Relaxed structures: Li2CdSiO4

Biaxial strain was applied to Li2CdSiO4 in the (001) plane. Positive strain is tensile. Indices refer to the conventional cell of the ordered crystal (C2/m). The atoms and the rest of the lattice relaxed, so that the only stress is the imposed one.

Li2CdSiO4 (C2/m), relaxed in PBEsol (VASP):
{"group": "C2/m", "cell": {"a": 9.673, "b": 2.827, "c": 5.681, "beta": 95.72}, "sites": [["Cd", "2c", 0, 0, 0.5], ["Li", "4i", 0.235, 0, 0.1927], ["O", "4i", 0.1068, 0, 0.8934], ["O", "4i", 0.1087, 0.5, 0.2685], ["Si", "2b", 0, 0.5, 0]]}

Li2CdSiO4 (C2/m), -2.4% biaxial strain in the (001) plane, relaxed in PBEsol (VASP):
{"group": "C2/m", "cell": {"a": 9.44, "b": 2.759, "c": 5.76, "beta": 95.63}, "sites": [["Cd", "2c", 0, 0, 0.5], ["Li", "4i", 0.2383, 0, 0.1917], ["O", "4i", 0.109, 0, 0.896], ["O", "4i", 0.1097, 0.5, 0.2683], ["Si", "2b", 0, 0.5, 0]]}

Li2CdSiO4 (C2/m), -1.2% biaxial strain in the (001) plane, relaxed in PBEsol (VASP):
{"group": "C2/m", "cell": {"a": 9.557, "b": 2.793, "c": 5.719, "beta": 95.65}, "sites": [["Cd", "2c", 0, 0, 0.5], ["Li", "4i", 0.2368, 0, 0.1922], ["O", "4i", 0.1079, 0, 0.8945], ["O", "4i", 0.1092, 0.5, 0.2683], ["Si", "2b", 0, 0.5, 0]]}

Li2CdSiO4 (C2/m), +1.2% biaxial strain in the (001) plane, relaxed in PBEsol (VASP):
{"group": "C2/m", "cell": {"a": 9.789, "b": 2.861, "c": 5.646, "beta": 95.85}, "sites": [["Cd", "2c", 0, 0, 0.5], ["Li", "4i", 0.233, 0, 0.1933], ["O", "4i", 0.1057, 0, 0.8925], ["O", "4i", 0.1081, 0.5, 0.2688], ["Si", "2b", 0, 0.5, 0]]}

Li2CdSiO4 (C2/m), +2.4% biaxial strain in the (001) plane, relaxed in PBEsol (VASP):
{"group": "C2/m", "cell": {"a": 9.905, "b": 2.895, "c": 5.614, "beta": 96.06}, "sites": [["Cd", "2c", 0, 0, 0.5], ["Li", "4i", 0.2307, 0, 0.1941], ["O", "4i", 0.1044, 0, 0.8919], ["O", "4i", 0.1076, 0.5, 0.2693], ["Si", "2b", 0, 0.5, 0]]}

Li2CdSiO4 (C2/m), +2.4% biaxial strain in the (001) plane, other dimensions held, relaxed in PBEsol (VASP):
{"group": "C2/m", "cell": {"a": 9.905, "b": 2.895, "c": 5.682, "beta": 95.85}, "sites": [["Cd", "2c", 0, 0, 0.5], ["Li", "4i", 0.2298, 0, 0.1919], ["O", "4i", 0.1046, 0, 0.8931], ["O", "4i", 0.1062, 0.5, 0.2681], ["Si", "2b", 0, 0.5, 0]]}
